Mg4NbS3O2 (Cm)

Mg4NbS3O2 was derived from Mg4VO5 (I4/m) by replacing V by Nb, then replacing 60% of the O by S in an ordered pattern.

Structure relaxed by r2SCAN in a DFT program. Relaxed separately: the hybrid HSE06, PBEsol and the machine-learned potential MACE-MPA-0.

Computing times, on virtual CPUs of a shared AMD EPYC server
Method | k-points | One run
r2SCAN | 8×8×8 | 2.7 min on 1 CPU
PBEsol | 8×8×8 | 1.9 min on 1 CPU
r2SCAN (second run) | 8×8×8 | 92 s on 1 CPU
HSE06 | 8×8×8 | 2 min on 8 CPUs
MACE-MPA-0 | n/a | under 1 s on 1 CPU
One run is the wall time to compute the 10-atom cell from scratch, at fixed geometry with those k-points, plus any analysis of its bands, orbitals and charges, which differs between methods.

A machine-learned potential finds that this structure, once disturbed, distorts and gains at least 29 meV per atom. The formation energy's elemental references include the S8 molecule. HSE06 tends to make a metal's bands too wide and its moments too large, so a GGA is often nearer to measurement. The density of states is a broadened average over interpolated bands, and can be 20% or more from the value at the Fermi level itself.

The crystal is monoclinic (Cm). Its primitive cell in extended XYZ format, in Å:
10
Lattice="-4.0745 3.9705 2.423 4.0745 -3.9705 2.423 3.7912 3.6903 -2.423" pbc="T T T"
S 3.832 3.575 0
S 5.562 0.615 0
S 0.744 2.244 0
O -1.61 3.135 2.423
O 3.32 1.233 2.423
Mg 3.025 1.185 0
Mg 0.317 2.389 2.423
Mg 1.26 4.883 0
Mg 2.483 -0.595 2.423
Nb -0.26 7.448 0

Method | Formation energy (eV/atom) | Volume per atom (Å³) | Density of states within 0.4 eV of E_F (states/eV per atom)
r2SCAN | −1.651 | 14.58 | 0.42
HSE06 | −1.512 | 14.45 | 0.33
PBEsol | −1.514 | 14.36 | 0.42
MACE-MPA-0 | −1.466 | 15.05 | n/a

It has no band gap in r2SCAN, and the states at the Fermi level are mainly Nb d. It has none in HSE06 either. PBEsol+DMFT in the program w2dynamics has no result, as its moments came out too far above those with which the cell was relaxed.

At 0 K, r2SCAN finds it unstable, with imaginary vibration at the zone centre (down to 195i cm⁻¹).